Relaxed structures: PtCoSi2

A uniaxial stress strained PtCoSi2 along [100]. Positive strain is tensile. Indices refer to the conventional cell of the ordered crystal (Pmc21). The atoms and the rest of the lattice relaxed, so that the only stress is the imposed one.

PtCoSi2 (Pmc21), -2.4% uniaxial strain along [100], relaxed in PBE (VASP):
{"group": "Pmc2_1", "cell": {"a": 3.314, "b": 6.006, "c": 5.373}, "sites": [["Co", "2b", 0.5, 0.453, 0.496], ["Pt", "2a", 0, 0.0648, 0.4968], ["Si", "2a", 0, 0.3514, 0.1849], ["Si", "2b", 0.5, 0.2001, 0.8223]]}

PtCoSi2 (Pmc21), -1.2% uniaxial strain along [100], relaxed in PBE (VASP):
{"group": "Pmc2_1", "cell": {"a": 3.354, "b": 5.983, "c": 5.346}, "sites": [["Co", "2b", 0.5, 0.4532, 0.4958], ["Pt", "2a", 0, 0.0646, 0.497], ["Si", "2a", 0, 0.3533, 0.1846], ["Si", "2b", 0.5, 0.1984, 0.8226]]}

PtCoSi2 (Pmc21), +1.2% uniaxial strain along [100], relaxed in PBE (VASP):
{"group": "Pmc2_1", "cell": {"a": 3.436, "b": 5.937, "c": 5.299}, "sites": [["Co", "2b", 0.5, 0.454, 0.4956], ["Pt", "2a", 0, 0.0643, 0.4973], ["Si", "2a", 0, 0.3569, 0.1841], ["Si", "2b", 0.5, 0.1949, 0.823]]}

PtCoSi2 (Pmc21), +2.4% uniaxial strain along [100], relaxed in PBE (VASP):
{"group": "Pmc2_1", "cell": {"a": 3.477, "b": 5.912, "c": 5.282}, "sites": [["Co", "2b", 0.5, 0.4541, 0.4955], ["Pt", "2a", 0, 0.0643, 0.4974], ["Si", "2a", 0, 0.3587, 0.1838], ["Si", "2b", 0.5, 0.1933, 0.8232]]}

PtCoSi2 (Pmc21), +2.4% uniaxial strain along [100], other dimensions held, relaxed in PBE (VASP):
{"group": "Pmc2_1", "cell": {"a": 3.477, "b": 5.96, "c": 5.32}, "sites": [["Co", "2b", 0.5, 0.4553, 0.4966], ["Pt", "2a", 0, 0.064, 0.4964], ["Si", "2a", 0, 0.3574, 0.1849], ["Si", "2b", 0.5, 0.1937, 0.8222]]}
